VZnCd2 (P4/mmm)

This crystal was built from VCuGa2 (P4/mmm) by replacing Ga by Cd, then replacing Cu by Zn.

The geometry is from r2SCAN (VASP, 500 eV cutoff) under symmetry constraints. Values from PBEsol (VASP) and the machine-learned potential MACE-MPA-0 follow a separate relaxation.

Computing times, on virtual CPUs of a shared Intel Xeon server
Method | k-points | One run
r2SCAN (VASP) | 8×8×8 | not given
PBEsol (VASP) | 8×8×8 | not given
MACE-MPA-0 | n/a | under 1 s on 1 CPU
PBEsol+DMFT (w2dynamics) | 14×14×14 | 5.3 min on 8 CPUs
One run is the wall time to compute the 8-atom cell from scratch, at fixed geometry with those k-points, plus any analysis of its bands, orbitals and charges, which differs between methods. DMFT's k-points and times are for primitive cells, which can have fewer atoms, and one run covers its bands and all the iterations of its loop.

Optical values are for the mean permittivity over polarisations, from direct transitions, broadened by 0.1 eV or more, and lack excitons, local fields and phonons. They have a k-mesh of their own (12×12×12), which can leave them a few per cent off. Free electrons have Gaussian fillings of 0.2 eV here, and an assumed damping of 0.1 eV. In tests on known metals, the reflectance of orange or red light was typically 5 points off, but up to 30 in coloured ones such as copper and gold. In tests on known crystals, the index and extinction at 193 nm were typically 0.1 off, and at times 0.6. The density of states is a broadened average over interpolated bands, and can be 20% or more from the value at the Fermi level itself.

data_VZnCd2
_symmetry_space_group_name_H-M 'P4/mmm'
_symmetry_Int_Tables_number 123
_cell_length_a 4.058
_cell_length_b 4.058
_cell_length_c 4.122
_cell_angle_alpha 90
_cell_angle_beta 90
_cell_angle_gamma 90
loop_
_atom_site_label
_atom_site_fract_x
_atom_site_fract_y
_atom_site_fract_z
V1 0 0 0
Zn1 0.5 0.5 0
Cd1 0 0.5 0.5

Property | Method and value
Formation energy (eV/atom) | r2SCAN gives 0.221, PBEsol gives 0.205, MACE-MPA-0 gives 0.217
Volume per atom (Å³) | r2SCAN gives 16.97, PBEsol gives 16.57, MACE-MPA-0 gives 17.88
Reflectance at 589 nm (%) | r2SCAN gives 42.0, PBEsol gives 39.4
Refractive index at 589 nm | r2SCAN gives 3.23, PBEsol gives 3.00
Extinction coefficient at 193 nm | r2SCAN gives 2.43, PBEsol gives 2.32
Bulk modulus (GPa) | MACE-MPA-0 gives 74
Density of states within 0.4 eV of E_F (states/eV per atom) | r2SCAN gives 0.68, PBEsol gives 0.69

It has no band gap in r2SCAN, and the states at the Fermi level are mainly V d. Dynamical mean-field theory (PBEsol+DMFT in w2dynamics; U = 4.9 eV and J = 0.64 eV on V d) describes the paramagnet at 600 K. Such results depend on U and J. The paramagnet is a bad metal, in which d electrons of V scatter too strongly to form quasiparticles, so it has no mass enhancement. It has unscreened d moments of up to 3.4 μB.

At 0 K, MACE-MPA-0 finds no imaginary vibration in a supercell of 64 atoms. In r2SCAN it is unstable against its elements.